Zr2Zn3Al3 (Pmmm)

The starting structure is a calculated one from the Open Quantum Materials Database.

We optimised the atoms and lattice with plane-wave r2SCAN in VASP, keeping the symmetry. For comparison we relaxed it with PBEsol (VASP), the machine-learned potential PET-MAD-S 1.6 and GAM (VASP).

Computing times, on virtual CPUs of a shared Intel Xeon server
Method | k-points | One run
r2SCAN (VASP) | 9×9×5 | not given
r2SCAN (GPAW) | 9×9×5 | 3.3 min on 8 CPUs
PBEsol (VASP) | 9×9×5 | not given
GAM (VASP) | 9×9×5 | not given
revTPSS (VASP) | 9×9×5 | not given
HSE06 (VASP) | 8×8×4 | not given
PET-MAD-S 1.6 | n/a | under 1 s on 1 CPU
One run is the wall time to compute the 8-atom cell from scratch, at fixed geometry with those k-points, plus any analysis of its bands, orbitals and charges, which differs between methods. HSE06 (VASP) takes its exact exchange from every second k-point along each axis.

GAM is a nonseparable gradient functional of the Minnesota family, made for molecules, including those with transition metals. The density of states is a broadened average over interpolated bands, and can be 20% or more from the value at the Fermi level itself. The k-mesh alone can make changes of about 3% in the density of states, so its trend here is hardly resolved.

Property | Method and value
Formation energy (eV/atom) | r2SCAN gives −0.485, PBEsol gives −0.464, PET-MAD-S 1.6 gives −0.486, GAM gives −0.389
Volume per atom (Å³) | r2SCAN gives 16.61, PBEsol gives 16.35, PET-MAD-S 1.6 gives 16.57, GAM gives 16.78
Bulk modulus (GPa) | PET-MAD-S 1.6 gives 101
Density of states at E_F (states/eV per atom) | r2SCAN gives 0.28, PBEsol gives 0.30, GAM gives 0.31
Highest phonon at Γ (cm⁻¹) | PBEsol gives 335, PET-MAD-S 1.6 gives 334

It has no band gap in r2SCAN. It has none in HSE06 either.

At 0 K, PBEsol finds no imaginary vibration at the zone centre.

The crystal is orthorhombic (Pmmm). Its primitive cell in POSCAR format:
Zr2Zn3Al3
1.0
0 0 4.0506
-4.0766 0 0
0 -8.0452 0
Al Zn Zr
3 3 2
Direct
0.5 0 0
0.5 0 0.5
0 0.5 0.5
0 0.5 0
0.5 0.5 0.2479
0.5 0.5 0.7521
0 0 0.2516
0 0 0.7484